Relaxed structures: Mg2Ni3O8

In Mg2Ni3O8, one Ni atom in 6 (site 1 of 2) was replaced by Co, Rh or Pt. All runs used one cell of 26 atoms, in which the atoms and the lattice relaxed.

Mg2Ni3O8 (C2/m), relaxed in r2SCAN+rVV10:
{"group": "C2/m", "cell": {"a": 9.921, "b": 5.571, "c": 4.729, "beta": 108.3}, "sites": [["Mg", "4i", 0.22, 0.5, 0.145], ["Ni", "2a", 0, 0, 0], ["Ni", "4h", 0, 0.2546, 0.5], ["O", "4i", 0.1034, 0, 0.4034], ["O", "4i", 0.1087, 0.5, 0.4374], ["O", "8j", 0.1122, 0.2266, 0.8923]]}

Co substituting for Ni (site 1 of 2) in Mg2Ni3O8 (C2/m), 1 in 6, spin-polarized, relaxed in HSE06:
{"group": "C2/m", "cell": {"a": 9.958, "b": 5.555, "c": 9.463, "beta": 108.47}, "sites": [["Co", "2a", 0, 0, 0], ["Mg", "4i", 0.2194, 0.5, 0.0731], ["Mg", "4i", 0.2202, 0.5, 0.5745], ["Ni", "2c", 0, 0, 0.5], ["Ni", "8j", 0.0011, 0.2543, 0.2511], ["O", "4i", 0.1011, 0, 0.701], ["O", "4i", 0.1036, 0, 0.204], ["O", "4i", 0.1058, 0.5, 0.7178], ["O", "4i", 0.1076, 0.5, 0.2189], ["O", "8j", 0.1093, 0.226, 0.9459], ["O", "8j", 0.1113, 0.2256, 0.4466]]}

Co substituting for Ni (site 1 of 2) in Mg2Ni3O8 (C2/m), 1 in 6, spin-polarized, relaxed in PBEsol:
{"group": "C2/m", "cell": {"a": 9.909, "b": 5.61, "c": 9.515, "beta": 108.72}, "sites": [["Co", "2a", 0, 0, 0], ["Mg", "4i", 0.2194, 0.5, 0.0723], ["Mg", "4i", 0.2197, 0.5, 0.5737], ["Ni", "2c", 0, 0, 0.5], ["Ni", "8j", 0.0006, 0.254, 0.2505], ["O", "4i", 0.1025, 0, 0.7029], ["O", "4i", 0.104, 0, 0.204], ["O", "4i", 0.1086, 0.5, 0.7202], ["O", "4i", 0.1098, 0.5, 0.2202], ["O", "8j", 0.11, 0.226, 0.9471], ["O", "8j", 0.1124, 0.2258, 0.447]]}

Co substituting for Ni (site 1 of 2) in Mg2Ni3O8 (C2/m), 1 in 6, spin-polarized, relaxed in r2SCAN:
{"group": "C2/m", "cell": {"a": 9.97, "b": 5.583, "c": 9.496, "beta": 108.91}, "sites": [["Co", "2a", 0, 0, 0], ["Mg", "4i", 0.2204, 0.5, 0.074], ["Mg", "4i", 0.2208, 0.5, 0.5752], ["Ni", "2c", 0, 0, 0.5], ["Ni", "8j", 0.0011, 0.2546, 0.2509], ["O", "4i", 0.1025, 0, 0.7029], ["O", "4i", 0.1049, 0, 0.2053], ["O", "4i", 0.1079, 0.5, 0.7195], ["O", "4i", 0.1095, 0.5, 0.22], ["O", "8j", 0.1098, 0.2267, 0.9475], ["O", "8j", 0.1122, 0.2265, 0.4479]]}

Co substituting for Ni (site 1 of 2) in Mg2Ni3O8 (C2/m), 1 in 6, spin-polarized, relaxed in r2SCAN+rVV10:
{"group": "C2/m", "cell": {"a": 9.948, "b": 5.568, "c": 9.469, "beta": 109.09}, "sites": [["Co", "2a", 0, 0, 0], ["Mg", "4i", 0.221, 0.5, 0.0747], ["Mg", "4i", 0.2212, 0.5, 0.5758], ["Ni", "2c", 0, 0, 0.5], ["Ni", "8j", 0.001, 0.2548, 0.2509], ["O", "4i", 0.1031, 0, 0.7035], ["O", "4i", 0.1055, 0, 0.2058], ["O", "4i", 0.1086, 0.5, 0.7202], ["O", "4i", 0.1102, 0.5, 0.2208], ["O", "8j", 0.11, 0.2271, 0.9481], ["O", "8j", 0.1123, 0.2268, 0.4485]]}

Rh substituting for Ni (site 1 of 2) in Mg2Ni3O8 (C2/m), 1 in 6, spin-polarized, relaxed in HSE06:
{"group": "C2/m", "cell": {"a": 10.009, "b": 5.567, "c": 9.659, "beta": 108.9}, "sites": [["Mg", "4i", 0.2179, 0.5, 0.5761], ["Mg", "4i", 0.2209, 0.5, 0.074], ["Ni", "2a", 0, 0, 0], ["Ni", "8j", 0.0013, 0.2557, 0.7569], ["O", "4i", 0.1005, 0, 0.198], ["O", "4i", 0.1034, 0.5, 0.2105], ["O", "4i", 0.1054, 0, 0.7145], ["O", "4i", 0.1075, 0.5, 0.7221], ["O", "8j", 0.1114, 0.2254, 0.949], ["O", "8j", 0.1119, 0.2349, 0.4375], ["Rh", "2c", 0, 0, 0.5]]}

Rh substituting for Ni (site 1 of 2) in Mg2Ni3O8 (C2/m), 1 in 6, spin-polarized, relaxed in PBEsol:
{"group": "C2/m", "cell": {"a": 9.954, "b": 5.621, "c": 9.72, "beta": 109.15}, "sites": [["Mg", "4i", 0.218, 0.5, 0.5771], ["Mg", "4i", 0.2201, 0.5, 0.0726], ["Ni", "2a", 0, 0, 0], ["Ni", "8j", 0.0007, 0.2556, 0.7564], ["O", "4i", 0.1022, 0, 0.1999], ["O", "4i", 0.1055, 0, 0.7138], ["O", "4i", 0.1062, 0.5, 0.2124], ["O", "4i", 0.1097, 0.5, 0.7237], ["O", "8j", 0.1126, 0.2253, 0.9491], ["O", "8j", 0.1129, 0.2353, 0.4388], ["Rh", "2c", 0, 0, 0.5]]}

Rh substituting for Ni (site 1 of 2) in Mg2Ni3O8 (C2/m), 1 in 6, spin-polarized, relaxed in r2SCAN:
{"group": "C2/m", "cell": {"a": 10.011, "b": 5.596, "c": 9.703, "beta": 109.16}, "sites": [["Mg", "4i", 0.2188, 0.5, 0.5777], ["Mg", "4i", 0.2211, 0.5, 0.0739], ["Ni", "2a", 0, 0, 0], ["Ni", "8j", 0.0012, 0.2561, 0.7568], ["O", "4i", 0.1019, 0, 0.1995], ["O", "4i", 0.1054, 0.5, 0.2114], ["O", "4i", 0.1064, 0, 0.7151], ["O", "4i", 0.1093, 0.5, 0.7229], ["O", "8j", 0.1124, 0.226, 0.9498], ["O", "8j", 0.1128, 0.236, 0.4386], ["Rh", "2c", 0, 0, 0.5]]}

Rh substituting for Ni (site 1 of 2) in Mg2Ni3O8 (C2/m), 1 in 6, spin-polarized, relaxed in r2SCAN+rVV10:
{"group": "C2/m", "cell": {"a": 9.983, "b": 5.578, "c": 9.681, "beta": 109.26}, "sites": [["Mg", "4i", 0.2193, 0.5, 0.5784], ["Mg", "4i", 0.2215, 0.5, 0.0742], ["Ni", "2a", 0, 0, 0], ["Ni", "8j", 0.0011, 0.2562, 0.7568], ["O", "4i", 0.1026, 0, 0.2], ["O", "4i", 0.1061, 0.5, 0.2119], ["O", "4i", 0.107, 0, 0.7155], ["O", "4i", 0.1099, 0.5, 0.7235], ["O", "8j", 0.1125, 0.2265, 0.9501], ["O", "8j", 0.1129, 0.2367, 0.4389], ["Rh", "2c", 0, 0, 0.5]]}

Pt substituting for Ni (site 1 of 2) in Mg2Ni3O8 (C2/m), 1 in 6, relaxed in HSE06:
{"group": "C2/m", "cell": {"a": 9.96, "b": 5.568, "c": 9.73, "beta": 107.55}, "sites": [["Mg", "4i", 0.2134, 0.5, 0.0705], ["Mg", "4i", 0.2193, 0.5, 0.5688], ["Ni", "2c", 0, 0, 0.5], ["Ni", "8j", 0.0009, 0.2554, 0.7427], ["O", "4i", 0.1006, 0, 0.6927], ["O", "4i", 0.1014, 0, 0.2099], ["O", "4i", 0.1036, 0.5, 0.2173], ["O", "4i", 0.1038, 0.5, 0.7059], ["O", "8j", 0.1112, 0.2254, 0.4454], ["O", "8j", 0.1165, 0.2338, 0.9313], ["Pt", "2a", 0, 0, 0]]}

Pt substituting for Ni (site 1 of 2) in Mg2Ni3O8 (C2/m), 1 in 6, relaxed in PBEsol:
{"group": "C2/m", "cell": {"a": 9.928, "b": 5.619, "c": 9.79, "beta": 108.1}, "sites": [["Mg", "4i", 0.2138, 0.5, 0.0728], ["Mg", "4i", 0.2186, 0.5, 0.5685], ["Ni", "2c", 0, 0, 0.5], ["Ni", "8j", 0.0008, 0.2554, 0.7427], ["O", "4i", 0.1021, 0, 0.6957], ["O", "4i", 0.1026, 0, 0.2108], ["O", "4i", 0.1066, 0.5, 0.7088], ["O", "4i", 0.1067, 0.5, 0.2205], ["O", "8j", 0.1124, 0.2254, 0.4463], ["O", "8j", 0.1171, 0.2342, 0.9333], ["Pt", "2a", 0, 0, 0]]}

Pt substituting for Ni (site 1 of 2) in Mg2Ni3O8 (C2/m), 1 in 6, relaxed in r2SCAN:
{"group": "C2/m", "cell": {"a": 9.978, "b": 5.594, "c": 9.767, "beta": 108.1}, "sites": [["Mg", "4i", 0.2149, 0.5, 0.0732], ["Mg", "4i", 0.22, 0.5, 0.5697], ["Ni", "2c", 0, 0, 0.5], ["Ni", "8j", 0.0009, 0.256, 0.7425], ["O", "4i", 0.1022, 0, 0.6951], ["O", "4i", 0.1028, 0, 0.2115], ["O", "4i", 0.1058, 0.5, 0.2192], ["O", "4i", 0.1059, 0.5, 0.7076], ["O", "8j", 0.1122, 0.2262, 0.4468], ["O", "8j", 0.1172, 0.2351, 0.933], ["Pt", "2a", 0, 0, 0]]}

Pt substituting for Ni (site 1 of 2) in Mg2Ni3O8 (C2/m), 1 in 6, relaxed in r2SCAN+rVV10:
{"group": "C2/m", "cell": {"a": 9.96, "b": 5.579, "c": 9.74, "beta": 108.43}, "sites": [["Mg", "4i", 0.2158, 0.5, 0.0747], ["Mg", "4i", 0.2207, 0.5, 0.5707], ["Ni", "2c", 0, 0, 0.5], ["Ni", "8j", 0.0008, 0.2562, 0.7425], ["O", "4i", 0.103, 0, 0.6961], ["O", "4i", 0.1036, 0, 0.2124], ["O", "4i", 0.1065, 0.5, 0.7083], ["O", "4i", 0.1067, 0.5, 0.2204], ["O", "8j", 0.1123, 0.2265, 0.4477], ["O", "8j", 0.1173, 0.2358, 0.9336], ["Pt", "2a", 0, 0, 0]]}
